Relaxed structures: InGaN2

In InGaN2, every Ga atom was replaced by B, Al or Sc. Each began in the structure of InGaN2, and the atoms and the lattice relaxed within its symmetry.

InGaN2 (P3m1), relaxed in PBE (VASP):
{"group": "P3m1", "cell": {"a": 3.398, "c": 22.252}, "sites": [["Ga", "1a", 0, 0, 0.1288], ["Ga", "1c", "2/3", "1/3", 0.0135], ["Ga", "1c", "2/3", "1/3", 0.244], ["Ga", "1c", "2/3", "1/3", 0.494], ["In", "1a", 0, 0, 0.3684], ["In", "1a", 0, 0, 0.6182], ["In", "1a", 0, 0, 0.8878], ["In", "1c", "2/3", "1/3", 0.7529], ["N", "1a", 0, 0, 0.2172], ["N", "1a", 0, 0, 0.4672], ["N", "1a", 0, 0, 0.7157], ["N", "1a", 0, 0, 0.9867], ["N", "1c", "2/3", "1/3", 0.102], ["N", "1c", "2/3", "1/3", 0.3315], ["N", "1c", "2/3", "1/3", 0.5815], ["N", "1c", "2/3", "1/3", 0.8505]]}

InBN2 (P3m1), unstable to distortion according to a learned potential, relaxed in PBE (VASP):
{"group": "P3m1", "cell": {"a": 3.076, "c": 20.96}, "sites": [["B", "1a", 0, 0, 0.1384], ["B", "1c", "2/3", "1/3", 0.039], ["B", "1c", "2/3", "1/3", 0.2375], ["B", "1c", "2/3", "1/3", 0.4863], ["In", "1a", 0, 0, 0.3584], ["In", "1a", 0, 0, 0.6074], ["In", "1a", 0, 0, 0.9108], ["In", "1c", "2/3", "1/3", 0.7589], ["N", "1a", 0, 0, 0.0135], ["N", "1a", 0, 0, 0.2099], ["N", "1a", 0, 0, 0.4607], ["N", "1a", 0, 0, 0.7066], ["N", "1c", "2/3", "1/3", 0.1109], ["N", "1c", "2/3", "1/3", 0.3071], ["N", "1c", "2/3", "1/3", 0.5562], ["N", "1c", "2/3", "1/3", 0.8583]]}

InAlN2 (P3m1), relaxed in PBE (VASP):
{"group": "P3m1", "cell": {"a": 3.344, "c": 21.916}, "sites": [["Al", "1a", 0, 0, 0.1295], ["Al", "1c", "2/3", "1/3", 0.0182], ["Al", "1c", "2/3", "1/3", 0.2407], ["Al", "1c", "2/3", "1/3", 0.4911], ["In", "1a", 0, 0, 0.3657], ["In", "1a", 0, 0, 0.6159], ["In", "1a", 0, 0, 0.8926], ["In", "1c", "2/3", "1/3", 0.7541], ["N", "1a", 0, 0, 0.2158], ["N", "1a", 0, 0, 0.4666], ["N", "1a", 0, 0, 0.7149], ["N", "1a", 0, 0, 0.9937], ["N", "1c", "2/3", "1/3", 0.1045], ["N", "1c", "2/3", "1/3", 0.3265], ["N", "1c", "2/3", "1/3", 0.577], ["N", "1c", "2/3", "1/3", 0.8532]]}

InScN2 (P3m1), relaxed in PBE (VASP):
{"group": "P3m1", "cell": {"a": 3.586, "c": 21.869}, "sites": [["In", "1a", 0, 0, 0.3683], ["In", "1a", 0, 0, 0.6201], ["In", "1a", 0, 0, 0.8836], ["In", "1c", "2/3", "1/3", 0.7518], ["N", "1a", 0, 0, 0.2172], ["N", "1a", 0, 0, 0.4696], ["N", "1a", 0, 0, 0.7217], ["N", "1a", 0, 0, 0.9852], ["N", "1c", "2/3", "1/3", 0.1008], ["N", "1c", "2/3", "1/3", 0.3378], ["N", "1c", "2/3", "1/3", 0.5896], ["N", "1c", "2/3", "1/3", 0.8533], ["Sc", "1a", 0, 0, 0.122], ["Sc", "1c", "2/3", "1/3", 0.0055], ["Sc", "1c", "2/3", "1/3", 0.2408], ["Sc", "1c", "2/3", "1/3", 0.4925]]}

InScN2 (P3m1), held on the lattice of InGaN2, relaxed in PBE (VASP):
{"group": "P3m1", "cell": {"a": 3.398, "c": 22.252}, "sites": [["In", "1a", 0, 0, 0.3723], ["In", "1a", 0, 0, 0.623], ["In", "1a", 0, 0, 0.883], ["In", "1c", "2/3", "1/3", 0.7529], ["N", "1a", 0, 0, 0.217], ["N", "1a", 0, 0, 0.4686], ["N", "1a", 0, 0, 0.7191], ["N", "1a", 0, 0, 0.9794], ["N", "1c", "2/3", "1/3", 0.0978], ["N", "1c", "2/3", "1/3", 0.3378], ["N", "1c", "2/3", "1/3", 0.5886], ["N", "1c", "2/3", "1/3", 0.8489], ["Sc", "1a", 0, 0, 0.1249], ["Sc", "1c", "2/3", "1/3", 0.0056], ["Sc", "1c", "2/3", "1/3", 0.2451], ["Sc", "1c", "2/3", "1/3", 0.4959]]}
